Relaxed structures: CsKIn2O2

In CsKIn2O2, every Cs atom was replaced by Na, Ag or Tl. Each began in the structure of CsKIn2O2, and the atoms and the lattice relaxed within its symmetry.

CsKIn2O2 (Cm), relaxed in PBEsol (VASP):
{"group": "Cm", "cell": {"a": 13.736, "b": 3.544, "c": 6.393, "beta": 105.85}, "sites": [["Cs", "2a", 0.4985, 0.5, 0.9987], ["In", "2a", 0.0436, 0.5, 0.5173], ["In", "2a", 0.2383, 0, 0.8094], ["K", "2a", 0.2642, 0.5, 0.3217], ["O", "2a", 0.1418, 0.5, 0.8549], ["O", "2a", 0.1431, 0, 0.4665]]}

CsKIn2O2 (Cm), relaxed in optB88-vdW (SIESTA):
{"group": "Cm", "cell": {"a": 13.825, "b": 3.646, "c": 6.447, "beta": 106.47}, "sites": [["Cs", "2a", 0.0033, 0, 0.0009], ["In", "2a", 0.0403, 0.5, 0.5182], ["In", "2a", 0.2421, 0, 0.8099], ["K", "2a", 0.2582, 0.5, 0.3155], ["O", "2a", 0.1421, 0, 0.46], ["O", "2a", 0.1435, 0.5, 0.8639]]}

NaKIn2O2 (Cm), relaxed in PBEsol (VASP):
{"group": "Cm", "cell": {"a": 12.312, "b": 3.402, "c": 6.06, "beta": 105.45}, "sites": [["In", "2a", 0.2523, 0.5, 0.1902], ["In", "2a", 0.476, 0, 0.4898], ["K", "2a", 0.2324, 0, 0.6903], ["Na", "2a", 0.4771, 0.5, 0.9891], ["O", "2a", 0.3633, 0.5, 0.5452], ["O", "2a", 0.3692, 0, 0.1269]]}

NaKIn2O2 (Cm), relaxed in optB88-vdW (SIESTA):
{"group": "Cm", "cell": {"a": 12.58, "b": 3.492, "c": 6.092, "beta": 106.91}, "sites": [["In", "2a", 0.251, 0.5, 0.1891], ["In", "2a", 0.4805, 0, 0.4957], ["K", "2a", 0.236, 0, 0.6844], ["Na", "2a", 0.4666, 0.5, 0.9808], ["O", "2a", 0.3679, 0.5, 0.5597], ["O", "2a", 0.3686, 0, 0.1218]]}

AgKIn2O2 (Cm), unstable to distortion according to a learned potential, relaxed in PBEsol (VASP):
{"group": "Cm", "cell": {"a": 14.105, "b": 3.214, "c": 6.674, "beta": 117.55}, "sites": [["Ag", "2a", 0.0668, 0, 0.2524], ["In", "2a", 0.2051, 0.5, 0.161], ["In", "2a", 0.4311, 0, 0.3509], ["K", "2a", 0.3305, 0, 0.7428], ["O", "2a", 0.2719, 0, 0.0533], ["O", "2a", 0.3652, 0.5, 0.4711]]}

AgKIn2O2 (Cm), unstable to distortion according to a learned potential, relaxed in optB88-vdW (SIESTA) (doubtful: it relaxed to a cell whose proportions differ from the given one's by over 8%):
{"group": "Cm", "cell": {"a": 12.827, "b": 3.328, "c": 6.675, "beta": 115.56}, "sites": [["Ag", "2a", 0.0651, 0, 0.8813], ["In", "2a", 0.1924, 0.5, 0.2692], ["In", "2a", 0.4446, 0, 0.493], ["K", "2a", 0.3306, 0, 0.9174], ["O", "2a", 0.2694, 0, 0.4993], ["O", "2a", 0.3685, 0.5, 0.2494]]}

TlKIn2O2 (Cm), relaxed in PBEsol (VASP):
{"group": "Cm", "cell": {"a": 12.443, "b": 3.419, "c": 6.349, "beta": 104.84}, "sites": [["In", "2a", 0.0344, 0.5, 0.5204], ["In", "2a", 0.2521, 0, 0.8066], ["K", "2a", 0.2602, 0.5, 0.298], ["O", "2a", 0.1467, 0, 0.4773], ["O", "2a", 0.148, 0.5, 0.8594], ["Tl", "2a", 0.4881, 0.5, 0.0068]]}

TlKIn2O2 (Cm), relaxed in optB88-vdW (SIESTA):
{"group": "Cm", "cell": {"a": 12.602, "b": 3.537, "c": 6.364, "beta": 103.38}, "sites": [["In", "2a", 0.0309, 0.5, 0.5174], ["In", "2a", 0.25, 0, 0.8044], ["K", "2a", 0.2629, 0.5, 0.2973], ["O", "2a", 0.1385, 0.5, 0.8659], ["O", "2a", 0.146, 0, 0.4666], ["Tl", "2a", 0.0011, 0, 0.0169]]}

TlKIn2O2 (Cm), held on the lattice of CsKIn2O2, relaxed in r2SCAN (VASP):
{"group": "Cm", "cell": {"a": 13.981, "b": 3.577, "c": 6.467, "beta": 105.91}, "sites": [["In", "2a", 0.0572, 0.5, 0.5925], ["In", "2a", 0.2613, 0, 0.798], ["K", "2a", 0.222, 0.5, 0.2878], ["O", "2a", 0.1392, 0, 0.5023], ["O", "2a", 0.1887, 0.5, 0.8769], ["Tl", "2a", 0.4612, 0.5, 0.911]]}

TlKIn2O2 (Cm), held on the lattice of CsKIn2O2, relaxed in PBEsol (VASP):
{"group": "Cm", "cell": {"a": 13.74, "b": 3.544, "c": 6.397, "beta": 106.05}, "sites": [["In", "2a", 0.0543, 0.5, 0.5884], ["In", "2a", 0.2618, 0, 0.7994], ["K", "2a", 0.2261, 0.5, 0.2927], ["O", "2a", 0.1381, 0, 0.4973], ["O", "2a", 0.1873, 0.5, 0.8797], ["Tl", "2a", 0.4618, 0.5, 0.911]]}
